Relaxed structures: Mg2Sc2Ni

Biaxial strain was applied to Mg2Sc2Ni in the (001) plane. Positive strain is tensile. Indices refer to the conventional cell of the ordered crystal (I4/mmm). The atoms and the rest of the lattice relaxed, so that the only stress is the imposed one.

Mg2Sc2Ni (I4/mmm), relaxed in PBEsol (our DFT code):
{"group": "I4/mmm", "cell": {"a": 3.183, "c": 19.41}, "sites": [["Mg", "4e", 0, 0, 0.1949], ["Ni", "2a", 0, 0, 0], ["Sc", "4e", 0, 0, 0.4233]]}

Mg2Sc2Ni (I4/mmm), relaxed in LDA (VASP):
{"group": "I4/mmm", "cell": {"a": 3.146, "c": 19.131}, "sites": [["Mg", "4e", 0, 0, 0.195], ["Ni", "2a", 0, 0, 0], ["Sc", "4e", 0, 0, 0.4233]]}

Mg2Sc2Ni (I4/mmm), relaxed in OFR2 (VASP):
{"group": "I4/mmm", "cell": {"a": 3.189, "c": 19.34}, "sites": [["Mg", "4e", 0, 0, 0.196], ["Ni", "2a", 0, 0, 0], ["Sc", "4e", 0, 0, 0.4224]]}

Mg2Sc2Ni (I4/mmm), relaxed in HSE06 (our DFT code):
{"group": "I4/mmm", "cell": {"a": 3.211, "c": 19.479}, "sites": [["Mg", "4e", 0, 0, 0.1962], ["Ni", "2a", 0, 0, 0], ["Sc", "4e", 0, 0, 0.4223]]}

Mg2Sc2Ni (I4/mmm), -2% biaxial strain in the (001) plane, relaxed in r2SCAN (our DFT code):
{"group": "I4/mmm", "cell": {"a": 3.142, "c": 20.229}, "sites": [["Mg", "4e", 0, 0, 0.195], ["Ni", "2a", 0, 0, 0], ["Sc", "4e", 0, 0, 0.4239]]}

Mg2Sc2Ni (I4/mmm), -2% biaxial strain in the (001) plane, relaxed in PBEsol (our DFT code):
{"group": "I4/mmm", "cell": {"a": 3.12, "c": 20.068}, "sites": [["Mg", "4e", 0, 0, 0.1943], ["Ni", "2a", 0, 0, 0], ["Sc", "4e", 0, 0, 0.4241]]}

Mg2Sc2Ni (I4/mmm), -2% biaxial strain in the (001) plane, relaxed in LDA (VASP):
{"group": "I4/mmm", "cell": {"a": 3.083, "c": 19.774}, "sites": [["Mg", "4e", 0, 0, 0.1945], ["Ni", "2a", 0, 0, 0], ["Sc", "4e", 0, 0, 0.4239]]}

Mg2Sc2Ni (I4/mmm), -2% biaxial strain in the (001) plane, relaxed in OFR2 (VASP):
{"group": "I4/mmm", "cell": {"a": 3.125, "c": 20.015}, "sites": [["Mg", "4e", 0, 0, 0.1952], ["Ni", "2a", 0, 0, 0], ["Sc", "4e", 0, 0, 0.4233]]}

Mg2Sc2Ni (I4/mmm), -2% biaxial strain in the (001) plane, relaxed in HSE06 (our DFT code):
{"group": "I4/mmm", "cell": {"a": 3.144, "c": 20.296}, "sites": [["Mg", "4e", 0, 0, 0.1949], ["Ni", "2a", 0, 0, 0], ["Sc", "4e", 0, 0, 0.4241]]}

Mg2Sc2Ni (I4/mmm), -1% biaxial strain in the (001) plane, relaxed in r2SCAN (our DFT code):
{"group": "I4/mmm", "cell": {"a": 3.174, "c": 19.896}, "sites": [["Mg", "4e", 0, 0, 0.1954], ["Ni", "2a", 0, 0, 0], ["Sc", "4e", 0, 0, 0.4235]]}

Mg2Sc2Ni (I4/mmm), -1% biaxial strain in the (001) plane, relaxed in PBEsol (our DFT code):
{"group": "I4/mmm", "cell": {"a": 3.152, "c": 19.725}, "sites": [["Mg", "4e", 0, 0, 0.1946], ["Ni", "2a", 0, 0, 0], ["Sc", "4e", 0, 0, 0.4237]]}

Mg2Sc2Ni (I4/mmm), -1% biaxial strain in the (001) plane, relaxed in LDA (VASP):
{"group": "I4/mmm", "cell": {"a": 3.114, "c": 19.396}, "sites": [["Mg", "4e", 0, 0, 0.1948], ["Ni", "2a", 0, 0, 0], ["Sc", "4e", 0, 0, 0.4235]]}

Mg2Sc2Ni (I4/mmm), -1% biaxial strain in the (001) plane, relaxed in OFR2 (VASP):
{"group": "I4/mmm", "cell": {"a": 3.157, "c": 19.658}, "sites": [["Mg", "4e", 0, 0, 0.1957], ["Ni", "2a", 0, 0, 0], ["Sc", "4e", 0, 0, 0.4228]]}

Mg2Sc2Ni (I4/mmm), -1% biaxial strain in the (001) plane, relaxed in HSE06 (our DFT code):
{"group": "I4/mmm", "cell": {"a": 3.176, "c": 20.085}, "sites": [["Mg", "4e", 0, 0, 0.1951], ["Ni", "2a", 0, 0, 0], ["Sc", "4e", 0, 0, 0.4238]]}

Mg2Sc2Ni (I4/mmm), +1% biaxial strain in the (001) plane, relaxed in r2SCAN (our DFT code):
{"group": "I4/mmm", "cell": {"a": 3.238, "c": 19.316}, "sites": [["Mg", "4e", 0, 0, 0.196], ["Ni", "2a", 0, 0, 0], ["Sc", "4e", 0, 0, 0.4228]]}

Mg2Sc2Ni (I4/mmm), +1% biaxial strain in the (001) plane, relaxed in PBEsol (our DFT code):
{"group": "I4/mmm", "cell": {"a": 3.215, "c": 19.206}, "sites": [["Mg", "4e", 0, 0, 0.1951], ["Ni", "2a", 0, 0, 0], ["Sc", "4e", 0, 0, 0.4232]]}

Mg2Sc2Ni (I4/mmm), +1% biaxial strain in the (001) plane, relaxed in LDA (VASP):
{"group": "I4/mmm", "cell": {"a": 3.177, "c": 18.944}, "sites": [["Mg", "4e", 0, 0, 0.1951], ["Ni", "2a", 0, 0, 0], ["Sc", "4e", 0, 0, 0.4232]]}

Mg2Sc2Ni (I4/mmm), +1% biaxial strain in the (001) plane, relaxed in OFR2 (VASP):
{"group": "I4/mmm", "cell": {"a": 3.22, "c": 19.146}, "sites": [["Mg", "4e", 0, 0, 0.1962], ["Ni", "2a", 0, 0, 0], ["Sc", "4e", 0, 0, 0.4222]]}

Mg2Sc2Ni (I4/mmm), +1% biaxial strain in the (001) plane, relaxed in HSE06 (our DFT code):
{"group": "I4/mmm", "cell": {"a": 3.24, "c": 19.288}, "sites": [["Mg", "4e", 0, 0, 0.1965], ["Ni", "2a", 0, 0, 0], ["Sc", "4e", 0, 0, 0.4219]]}

Mg2Sc2Ni (I4/mmm), +2% biaxial strain in the (001) plane, relaxed in r2SCAN (our DFT code):
{"group": "I4/mmm", "cell": {"a": 3.27, "c": 19.132}, "sites": [["Mg", "4e", 0, 0, 0.1962], ["Ni", "2a", 0, 0, 0], ["Sc", "4e", 0, 0, 0.4226]]}

Mg2Sc2Ni (I4/mmm), +2% biaxial strain in the (001) plane, relaxed in PBEsol (our DFT code):
{"group": "I4/mmm", "cell": {"a": 3.247, "c": 19.027}, "sites": [["Mg", "4e", 0, 0, 0.1952], ["Ni", "2a", 0, 0, 0], ["Sc", "4e", 0, 0, 0.4231]]}

Mg2Sc2Ni (I4/mmm), +2% biaxial strain in the (001) plane, relaxed in LDA (VASP):
{"group": "I4/mmm", "cell": {"a": 3.209, "c": 18.77}, "sites": [["Mg", "4e", 0, 0, 0.1951], ["Ni", "2a", 0, 0, 0], ["Sc", "4e", 0, 0, 0.4231]]}

Mg2Sc2Ni (I4/mmm), +2% biaxial strain in the (001) plane, relaxed in OFR2 (VASP):
{"group": "I4/mmm", "cell": {"a": 3.252, "c": 18.958}, "sites": [["Mg", "4e", 0, 0, 0.1964], ["Ni", "2a", 0, 0, 0], ["Sc", "4e", 0, 0, 0.422]]}

Mg2Sc2Ni (I4/mmm), +2% biaxial strain in the (001) plane, relaxed in HSE06 (our DFT code):
{"group": "I4/mmm", "cell": {"a": 3.272, "c": 19.1}, "sites": [["Mg", "4e", 0, 0, 0.1969], ["Ni", "2a", 0, 0, 0], ["Sc", "4e", 0, 0, 0.4215]]}

Mg2Sc2Ni (I4/mmm), +2% biaxial strain in the (001) plane, other dimensions held, relaxed in r2SCAN (our DFT code):
{"group": "I4/mmm", "cell": {"a": 3.27, "c": 19.53}, "sites": [["Mg", "4e", 0, 0, 0.1955], ["Ni", "2a", 0, 0, 0], ["Sc", "4e", 0, 0, 0.4236]]}

Mg2Sc2Ni (I4/mmm), +2% biaxial strain in the (001) plane, other dimensions held, relaxed in PBEsol (our DFT code):
{"group": "I4/mmm", "cell": {"a": 3.247, "c": 19.41}, "sites": [["Mg", "4e", 0, 0, 0.1945], ["Ni", "2a", 0, 0, 0], ["Sc", "4e", 0, 0, 0.424]]}

Mg2Sc2Ni (I4/mmm), +2% biaxial strain in the (001) plane, other dimensions held, relaxed in LDA (VASP):
{"group": "I4/mmm", "cell": {"a": 3.209, "c": 19.136}, "sites": [["Mg", "4e", 0, 0, 0.1945], ["Ni", "2a", 0, 0, 0], ["Sc", "4e", 0, 0, 0.424]]}

Mg2Sc2Ni (I4/mmm), +2% biaxial strain in the (001) plane, other dimensions held, relaxed in OFR2 (VASP):
{"group": "I4/mmm", "cell": {"a": 3.252, "c": 19.344}, "sites": [["Mg", "4e", 0, 0, 0.1957], ["Ni", "2a", 0, 0, 0], ["Sc", "4e", 0, 0, 0.423]]}

Mg2Sc2Ni (I4/mmm), +2% biaxial strain in the (001) plane, other dimensions held, relaxed in HSE06 (our DFT code):
{"group": "I4/mmm", "cell": {"a": 3.272, "c": 19.531}, "sites": [["Mg", "4e", 0, 0, 0.1959], ["Ni", "2a", 0, 0, 0], ["Sc", "4e", 0, 0, 0.4227]]}
